Hexagonal Eu3MnFeC6 from first principles

The starting structure is that of Tb3Mn2C6 (P63/m), with Tb replaced by Eu, and the Mn on one of its sites replaced by Fe.

VASP relaxed the atoms and the lattice in PBE+U, with PBE PAW potentials (C, Mn_pv, Fe_pv, Eu), a 520 eV cutoff, Gaussian smearing of 0.1 eV, U = 6 eV on Eu f and 4×4×5 k-points along the computed cell's own vectors. The spins are collinear and spin–orbit coupling is left out, so no moment has an orbital part. An atom's moment is the part within a sphere round it, so the atoms' moments needn't add up to the cell's. In a test, such moments on V to Ni lay typically 0.2 to 0.4 μB from measured ordered moments. In a test, a search of spin orders like the one below ended with antiparallel spins for three in four known antiferromagnets, and with parallel ones for seven in eight ferromagnets.

Computing times, on virtual CPUs of a shared Intel Xeon server
Method | k-points | Work | Runs | Total CPU time
PBE+U (VASP) | 4×4×5 | 1 cell of 22 atoms, relaxed | 5 | 32 h
A total includes any relaxation, mostly from another method's geometry, and further runs for band edges, spin states, other properties or references, whose cells and meshes can differ.

The PBE+U formation energy is against the pure elements, each relaxed by the same method, and has no fitted corrections. In a test on known compounds, such values lay typically 0.05 eV per atom from measured enthalpies, and over 0.18 in one case of ten. It doesn't show whether the crystal is stable against other compounds.

Property | Method and value
Net spin moment of the 22-atom cell | PBE+U gives 36.10 μB
Formation energy | PBE+U gives −0.028 eV/atom
Volume | PBE+U gives 14.05 Å³ per atom

In PBE+U the state given has antiparallel spins that don't cancel, and no gap or one of under 0.1 eV. Its spins started with sizes of 4 μB on Mn, 3 μB on Fe and 7 μB on Eu. The crystal was first relaxed from a start with the spin of Eu opposed to those of the 3d metals, and two other patterns of signs were then tried at that geometry. The first state is the one given. The nearest other had antiparallel spins that don't cancel, with a net moment of 41.75 μB for this cell, and lay 33 meV per atom of Eu, Fe or Mn above it. An order that wasn't tried may lie lower. The relaxation kept the symmetry of the atoms and their starting spins. Any distortions of under 0.02 Å were then averaged out.

The crystal is hexagonal, P63/m (No. 176), with a = 8.237 Å, c = 5.262 Å. These and the sites are of the conventional cell, and the computed one has 22 atoms.

Element | Site | Position | Spin moment in PBE+U (μB)
C | 6h | 0.0547, 0.2298, 1/4 | 0.00
C | 6h | 0.1497, 0.4179, 1/4 | 0.00
Mn | 2b | 0, 0, 0 | −2.08
Fe | 2c | 1/3, 2/3, 1/4 | −1.22
Eu | 6h | 0.4013, 0.3153, 1/4 | 6.70